Monoclinic Co3Cl5Br from first principles

This crystal was derived from Ni3Cl5Br (Cm; itself made from NiCl2 by substitution) by replacing Ni by Co.

VASP relaxed the cell in rev-vdW-DF2, with PBE PAW potentials (Cl, Co, Br), a 450 eV cutoff, Gaussian smearing of 0.02 eV. That geometry also served for the hybrid r2SCAN0 (VASP), TASK (GPAW) and PBEsol (GPAW).

Computing times, on virtual CPUs of a shared server
Method | k-points | One run
rev-vdW-DF2 (VASP) | 7×4×7 | not given
PBEsol (GPAW) | 7×4×7 | 18 min on 6 CPUs
TASK (GPAW) | 7×4×7 | 29 min on 8 CPUs
r2SCAN0 (VASP) | 4×2×4 | not given
One run is the wall time to compute the 9-atom cell from scratch, at fixed geometry with those k-points, plus any analysis of its bands, orbitals and charges, which differs between methods.

The r2SCAN0 k-mesh misses a band edge, which was reached by a step of 0.08 eV along the rev-vdW-DF2 bands. The formation energy's elemental references include the Br2 molecule. The spins were started parallel, and another order may lie lower.

Property | Method and value
Band gap (eV) | rev-vdW-DF2 gives 0.11, r2SCAN0 gives 4.96, TASK gives 1.26, PBEsol gives 0.00
Formation energy (eV/atom) | rev-vdW-DF2 gives −0.648
Spin moment per atom (μB) | rev-vdW-DF2 gives 1.00, r2SCAN0 gives 1.00, TASK gives 1.00, PBEsol gives 1.00
Volume per atom (Å³) | rev-vdW-DF2 gives 20.68

The rev-vdW-DF2 gap is so narrow that the bands may be crossed or inverted.

{"space_group": "Cm (No. 8)", "abc_angstrom": [15.389, 3.521, 7.081], "angles": [90, 104.05, 90], "sites": [["Cl", "2a", 0.8273, 0, 0.4274], ["Cl", "2a", 0.5036, 0, 0.2401], ["Cl", "2a", 0.1624, 0, 0.0997], ["Cl", "2a", 0.8372, 0, 0.9051], ["Cl", "2a", 0.1706, 0, 0.5733], ["Co", "2a", 0.9989, 0, 0.0051], ["Co", "2a", 0.3317, 0, 0.6666], ["Co", "2a", 0.6668, 0, 0.3347], ["Br", "2a", 0.5015, 0, 0.748]]}